Crystal record: LaLu3Te2SeS (Pm)

LaLu3Te2SeS was built from La4Te2SeS (P2/m) by replacing 75% of the La by Lu in an ordered pattern.

Method
The geometry is from r2SCAN (our DFT code, 500 eV cutoff) under symmetry constraints. Single-point runs followed with LDA (VASP). Values from PBEsol (our DFT code) and the machine-learned potential PET-OMAD-S follow a separate relaxation.

Computing times, on virtual CPUs of a shared Intel Xeon server
Method | k-points | One run
r2SCAN (our DFT code) | 5×9×5 | 2.7 min on 2 CPUs
PBEsol (our DFT code) | 5×9×5 | 3.4 min on 1 CPU
LDA (VASP) | 5×9×5 | not given
PET-OMAD-S | n/a | under 1 s on 1 CPU
One run is the wall time to compute the 8-atom cell from scratch, at fixed geometry with those k-points, plus any analysis of its bands, orbitals and charges, which differs between methods.

The formation energy's elemental references include the S8 molecule. The density of states is a broadened average over interpolated bands, and can be 20% or more from the value at the Fermi level itself.

Properties
Property | r2SCAN | PBEsol | PET-OMAD-S | LDA
Formation energy (eV/atom) | −1.726 | −1.568 | −1.484 | n/a
Volume per atom (Å³) | 25.59 | 24.60 | 24.93 | n/a
Bulk modulus (GPa) | 74 | 78 | 64 | n/a
Density of states within 0.4 eV of E_F (states/eV per atom) | 0.37 | 0.40 | n/a | 0.42
Shear modulus (GPa) | 35 | 35 | 28 | n/a
Debye temperature from elasticity (K) | 232 | 230 | 207 | n/a

It has no band gap in r2SCAN, and the states at the Fermi level are mainly Lu d and La d.

Stability
At 0 K, PBEsol finds no imaginary vibration at the zone centre. Its r2SCAN energy of mixing from La4Te2SeS and Lu4Te2SeS in the P2/m structure is +14 meV/atom.

Structure
The crystal is monoclinic (Pm). Its primitive cell in extended XYZ format, in Å:
8
Lattice="7.2372 0 0.0296 0 4.0717 0 -2.3632 0 6.9378" pbc="T T T"
S 2.34 0 3.369
Se -1.088 2.036 3.38
Te 0.077 0 0.139
Te 3.534 2.036 0.05
Lu 0.135 0 4.885
Lu 4.693 0 2.061
Lu 1.32 2.036 2.05
La 3.611 2.036 4.968